Nb4TiC2N3 (P3m1)

This crystal was built from Nb4WC2N3 (P3m1; itself made from NbN by substitution) by replacing W by Ti.

Structure relaxed by r2SCAN in a DFT program. Also run on that structure: the hybrid HSE06. Relaxed separately: PBEsol.

Computing times, on virtual CPUs of a shared AMD EPYC server
Method | k-points | One run
r2SCAN | 13×13×3 | 3.2 min on 1 CPU
PBEsol | 13×13×3 | 75 s on 1 CPU
HSE06 | 12×12×3 | 82 s on 12 CPUs
One run is the wall time to compute the 10-atom cell from scratch, at fixed geometry with those k-points, plus any analysis of its bands, orbitals and charges, which differs between methods.

r2SCAN tends to overstate a metal's moments. The formation energy's elemental references include diamond-cubic C. HSE06 tends to make a metal's bands too wide and its moments too large, so a GGA is often nearer to measurement. The density of states is a broadened average over interpolated bands, and can be 20% or more from the value at the Fermi level itself. The spins were started parallel, and another order may lie lower.

Property | r2SCAN | HSE06 | PBEsol
Formation energy (eV/atom) | −0.966 | n/a | −0.938
Spin moment per atom (μB) | 0.15 | 0.05 | 0.07
Volume per atom (Å³) | 10.94 | n/a | 10.71
Bulk modulus (GPa) | n/a | n/a | 294
Density of states at E_F (states/eV per atom) | 0.42 | 0.28 | 0.56

It has no band gap in r2SCAN. It has none in HSE06 either.

At 0 K, PBEsol finds no imaginary vibration at the zone centre.

{"space_group": "P3m1 (No. 156)", "abc_angstrom": [2.986, 2.986, 14.167], "angles": [90, 90, 120], "sites": [["C", "1a", 0, 0, 0.0047], ["C", "1a", 0, 0, 0.7973], ["N", "1a", 0, 0, 0.2065], ["N", "1a", 0, 0, 0.3975], ["N", "1a", 0, 0, 0.5945], ["Nb", "1b", 0.3333, 0.6667, 0.1032], ["Nb", "1b", 0.3333, 0.6667, 0.4959], ["Nb", "1b", 0.3333, 0.6667, 0.6994], ["Nb", "1b", 0.3333, 0.6667, 0.9014], ["Ti", "1b", 0.3333, 0.6667, 0.2997]]}